Crystal record: W2Ni3B5 (Imm2)

The starting structure is that of W2Ir3B5 (Imm2), with Ir replaced by Ni.

VASP relaxed the atoms and the lattice in PBE, with PBE PAW potentials (B, Ni_pv, W_sv), a 520 eV cutoff, Gaussian smearing of 0.1 eV and 9×9×9 k-points along the computed cell's own vectors. The spins are collinear and spin–orbit coupling is left out, so no moment has an orbital part. An atom's moment is the part within a sphere round it, so the atoms' moments needn't add up to the cell's.

Computing times, on virtual CPUs of a shared server
Method | k-points | Work | Runs | Total CPU time
PBE (VASP) | 9×9×9 | 1 cell of 10 atoms, relaxed | 6 | 3.8 h
A total includes any relaxation, mostly from another method's geometry, and further runs for band edges, spin states, other properties or references, whose cells and meshes can differ.

The PBE formation energy is against the pure elements, each relaxed by the same method, and has no fitted corrections. In a test on known compounds, such values lay typically 0.05 eV per atom from measured enthalpies, and over 0.18 in one case of ten. It doesn't show whether the crystal is stable against other compounds.

Property | Method and value
Net spin moment of the 10-atom cell | PBE gives 0.00 μB
Formation energy | PBE gives −0.194 eV/atom
Volume | PBE gives 9.81 Å³ per atom

In PBE the state given has no atom with a moment of 0.1 μB or more, and no gap or one of under 0.1 eV. Its spins started with sizes of 1.5 μB on Ni. The crystal was first relaxed from a start with parallel spins, and two other patterns of signs were then tried at that geometry. Both ended with much the same moments as the first. An order that wasn't tried may lie lower. The relaxation kept the symmetry of the atoms and their starting spins. Any distortions of under 0.02 Å were then averaged out.

The crystal is orthorhombic, Imm2 (No. 44), with a = 2.889 Å, b = 14.853 Å, c = 4.571 Å. These and the sites are of the conventional cell, and the computed one has 10 atoms.

Element | Site | Position | Spin moment in PBE (μB)
B | 4d | 0, 0.2822, 0.2999 | 0.00
B | 4d | 0, 0.2808, 0.6952 | 0.00
B | 2a | 0, 0, 0.1774 | 0.00
Ni | 2b | 1/2, 0, 0.4912 | 0.00
Ni | 4d | 0, 0.4126, 0.5028 | 0.00
W | 4d | 0, 0.1460, 0.4946 | 0.00